Relaxed structures: MgNiIn

Films of MgNiIn with (010) faces were cut to different thicknesses. Each has the bulk's composition, and bare surfaces. Indices refer to the conventional cell of the ordered crystal (Pnma). The in-plane lattice was held at the bulk's, and all atoms relaxed.

MgNiIn (Pnma), relaxed in PBEsol:
{"group": "Pnma", "cell": {"a": 8.501, "b": 4.282, "c": 6.077}, "sites": [["In", "4c", 0.159, 0.25, 0.7169], ["Mg", "4c", 0.11, 0.25, 0.2127], ["Ni", "4c", 0.1041, 0.75, 0.4805]]}

The (010) surface of MgNiIn (Pnma), 4.3 Å film, relaxed in r2SCAN:
12
Lattice="6.1527 0 0 0 8.4705 0 0 0 15.1406" pbc="T T F"
Mg 4.519 3.068 6.321
Mg 4.71 7.303 6.321
In 1.572 2.984 6.406
In 1.504 7.219 6.406
Ni 2.971 0.88 6.817
Ni 0.105 5.115 6.817
Ni 6.048 3.355 8.324
Ni 3.182 7.59 8.324
In 4.649 1.251 8.735
In 4.58 5.487 8.735
Mg 1.443 1.168 8.82
Mg 1.634 5.403 8.82

The (010) surface of MgNiIn (Pnma), 4.3 Å film, relaxed in PBEsol:
12
Lattice="6.0768 0 0 0 8.5008 0 0 0 15.1406" pbc="T T F"
Mg 4.451 3.097 6.325
Mg 4.664 7.347 6.325
In 1.537 2.988 6.409
In 1.502 7.238 6.409
Ni 2.923 0.884 6.806
Ni 0.115 5.134 6.806
Ni 5.962 3.367 8.335
Ni 3.153 7.617 8.335
In 4.575 1.263 8.732
In 4.54 5.513 8.732
Mg 1.413 1.154 8.816
Mg 1.625 5.404 8.816

The (010) surface of MgNiIn (Pnma), 6.4 Å film, relaxed in r2SCAN:
18
Lattice="6.1527 0 0 0 8.4705 0 0 0 17.2813" pbc="T T F"
In 1.526 3.014 6.449
Mg 4.544 3.147 6.447
In 1.551 7.249 6.449
Mg 4.685 7.382 6.447
Ni 2.947 0.896 6.724
Ni 0.13 5.131 6.724
Mg 1.307 1.043 8.641
In 4.552 1.266 8.641
Ni 6.122 3.357 8.641
Mg 1.77 5.278 8.641
In 4.677 5.501 8.641
Ni 3.107 7.592 8.641
Ni 2.947 0.896 10.557
Ni 0.13 5.131 10.557
In 1.526 3.014 10.833
Mg 4.544 3.147 10.835
In 1.551 7.249 10.833
Mg 4.685 7.382 10.835

The (010) surface of MgNiIn (Pnma), 6.4 Å film, relaxed in PBEsol:
18
Lattice="6.0768 0 0 0 8.5008 0 0 0 17.2813" pbc="T T F"
In 1.477 2.993 6.47
Mg 4.449 3.195 6.455
In 1.562 7.243 6.47
Mg 4.666 7.446 6.455
Ni 2.896 0.891 6.724
Ni 0.143 5.142 6.724
Mg 1.248 1.003 8.641
In 4.47 1.305 8.641
Ni 6.026 3.383 8.641
Mg 1.791 5.254 8.641
In 4.645 5.555 8.641
Ni 3.089 7.633 8.641
Ni 2.896 0.891 10.557
Ni 0.143 5.142 10.557
In 1.477 2.993 10.812
Mg 4.449 3.195 10.826
In 1.562 7.243 10.812
Mg 4.666 7.446 10.826

The (010) surface of MgNiIn (Pnma), 8.6 Å film, relaxed in r2SCAN:
24
Lattice="6.1527 0 0 0 8.4705 0 0 0 19.4219" pbc="T T F"
In 1.509 2.881 6.364
Mg 4.521 3.03 6.381
In 1.567 7.116 6.364
Mg 4.708 7.266 6.381
Ni 2.94 0.792 6.696
Ni 0.137 5.027 6.696
Ni 6.093 3.271 8.483
Ni 3.136 7.507 8.483
Mg 1.364 0.982 8.693
In 4.477 1.23 8.699
Mg 1.712 5.217 8.693
In 4.752 5.465 8.699
In 1.401 3.005 10.723
Mg 4.44 3.253 10.729
In 1.676 7.241 10.723
Mg 4.789 7.488 10.729
Ni 3.017 0.964 10.939
Ni 0.059 5.199 10.939
Ni 6.016 3.444 12.726
Ni 3.213 7.679 12.726
Mg 1.445 1.205 13.041
Mg 1.631 5.44 13.041
In 4.585 1.354 13.057
In 4.644 5.589 13.057

The (010) surface of MgNiIn (Pnma), 8.6 Å film, relaxed in PBEsol:
24
Lattice="6.0768 0 0 0 8.5008 0 0 0 19.4219" pbc="T T F"
In 1.456 2.875 6.392
Mg 4.425 3.094 6.405
In 1.583 7.125 6.392
Mg 4.69 7.344 6.405
Ni 2.888 0.801 6.708
Ni 0.15 5.051 6.708
Ni 5.994 3.304 8.502
Ni 3.121 7.554 8.502
Mg 1.283 0.935 8.686
In 4.384 1.281 8.718
Mg 1.755 5.185 8.686
In 4.731 5.532 8.718
In 1.346 2.969 10.704
Mg 4.322 3.316 10.735
In 1.693 7.22 10.704
Mg 4.793 7.566 10.735
Ni 2.955 0.947 10.92
Ni 0.083 5.197 10.92
Ni 5.926 3.449 12.714
Ni 3.189 7.7 12.714
Mg 1.387 1.156 13.017
In 4.494 1.376 13.03
Mg 1.652 5.407 13.017
In 4.621 5.626 13.03

The (010) surface of MgNiIn (Pnma), 10.7 Å film, relaxed in r2SCAN:
30
Lattice="6.1527 0 0 0 8.4705 0 0 0 21.5625" pbc="T T F"
In 1.528 2.966 6.4
Mg 4.528 3.102 6.385
In 1.548 7.201 6.4
Mg 4.701 7.338 6.385
Ni 2.949 0.866 6.701
Ni 0.128 5.101 6.701
Ni 6.094 3.346 8.498
Ni 3.136 7.581 8.498
Mg 1.369 1.05 8.701
In 4.524 1.277 8.67
Mg 1.707 5.285 8.701
In 4.705 5.513 8.67
Ni 3.005 0.98 10.781
In 1.388 3.035 10.781
Mg 4.509 3.256 10.781
Ni 0.071 5.215 10.781
In 1.688 7.27 10.781
Mg 4.72 7.491 10.781
Mg 1.369 1.05 12.862
In 4.524 1.277 12.892
Mg 1.707 5.285 12.862
In 4.705 5.513 12.892
Ni 6.094 3.346 13.065
Ni 3.136 7.581 13.065
Ni 2.949 0.866 14.862
Ni 0.128 5.101 14.862
In 1.528 2.966 15.162
Mg 4.528 3.102 15.178
In 1.548 7.201 15.162
Mg 4.701 7.338 15.178

The (010) surface of MgNiIn (Pnma), 10.7 Å film, relaxed in PBEsol:
30
Lattice="6.0768 0 0 0 8.5008 0 0 0 21.5625" pbc="T T F"
In 1.477 2.951 6.44
Mg 4.435 3.155 6.42
In 1.561 7.201 6.44
Mg 4.68 7.406 6.42
Ni 2.895 0.866 6.725
Ni 0.144 5.116 6.725
Ni 5.996 3.373 8.53
Ni 3.119 7.624 8.53
Mg 1.291 0.997 8.711
In 4.437 1.321 8.695
Mg 1.747 5.248 8.711
In 4.679 5.571 8.695
Ni 2.941 0.959 10.781
In 1.33 2.994 10.781
Mg 4.378 3.322 10.781
Ni 0.097 5.209 10.781
In 1.708 7.245 10.781
Mg 4.737 7.572 10.781
Mg 1.291 0.997 12.852
In 4.437 1.321 12.868
Mg 1.747 5.248 12.852
In 4.679 5.571 12.868
Ni 5.996 3.373 13.032
Ni 3.119 7.624 13.032
Ni 2.895 0.866 14.838
Ni 0.144 5.116 14.838
In 1.477 2.951 15.123
Mg 4.435 3.155 15.143
In 1.561 7.201 15.123
Mg 4.68 7.406 15.143
